Relaxed structures: OsSi

One point defect at a time was put into OsSi: Si vacancy; Os vacancy; Si-on-Os antisite. The perfect cell has 32 atoms. Its lattice was held, and the atoms relaxed.

A neutral Si vacancy in OsSi (P213), 32-atom cell, spin-polarized, relaxed in PBE (VASP):
{"group": "R3", "cell": {"a": 13.557, "c": 8.302}, "sites": [["Os", "3a", 0, 0, 0.1356], ["Os", "9b", 0.0002, 0.4969, 0.1248], ["Os", "9b", 0.0026, 0.6303, 0.6299], ["Os", "9b", 0.045, 0.2096, 0.9583], ["Os", "9b", 0.1193, 0.0023, 0.6243], ["Os", "9b", 0.1681, 0.4564, 0.9595], ["Si", "9b", 0.0002, 0.5025, 0.8377], ["Si", "9b", 0.0259, 0.3914, 0.3842], ["Si", "9b", 0.0267, 0.8126, 0.729], ["Si", "9b", 0.0275, 0.8888, 0.3834], ["Si", "9b", 0.1878, 0.135, 0.0452]]}

A neutral Os vacancy in OsSi (P213), 32-atom cell, relaxed in PBE (VASP):
{"group": "R3", "cell": {"a": 13.557, "c": 8.302}, "sites": [["Os", "9b", 0.0009, 0.1238, 0.6251], ["Os", "9b", 0.0042, 0.629, 0.6277], ["Os", "9b", 0.0427, 0.2001, 0.9541], ["Os", "9b", 0.1637, 0.3336, 0.4558], ["Os", "9b", 0.1701, 0.4581, 0.9602], ["Si", "3a", 0, 0, 0.8611], ["Si", "9b", 0.0035, 0.5016, 0.8353], ["Si", "9b", 0.0216, 0.3894, 0.3872], ["Si", "9b", 0.0269, 0.8072, 0.7202], ["Si", "9b", 0.0278, 0.8911, 0.3833], ["Si", "9b", 0.1787, 0.1339, 0.0563]]}

A neutral Si-on-Os antisite in OsSi (P213), 32-atom cell, spin-polarized, relaxed in PBE (VASP):
{"group": "R3", "cell": {"a": 13.557, "c": 8.302}, "sites": [["Os", "9b", 0.0018, 0.1256, 0.6219], ["Os", "9b", 0.0396, 0.7033, 0.9667], ["Os", "9b", 0.0491, 0.2071, 0.9499], ["Os", "9b", 0.1642, 0.3404, 0.457], ["Os", "9b", 0.1786, 0.4737, 0.9443], ["Si", "3a", 0, 0, 0.194], ["Si", "3a", 0, 0, 0.847], ["Si", "9b", 0.0202, 0.3898, 0.3842], ["Si", "9b", 0.0258, 0.8759, 0.4017], ["Si", "9b", 0.0296, 0.8078, 0.7274], ["Si", "9b", 0.1666, 0.3384, 0.1649], ["Si", "9b", 0.1879, 0.1372, 0.0349]]}
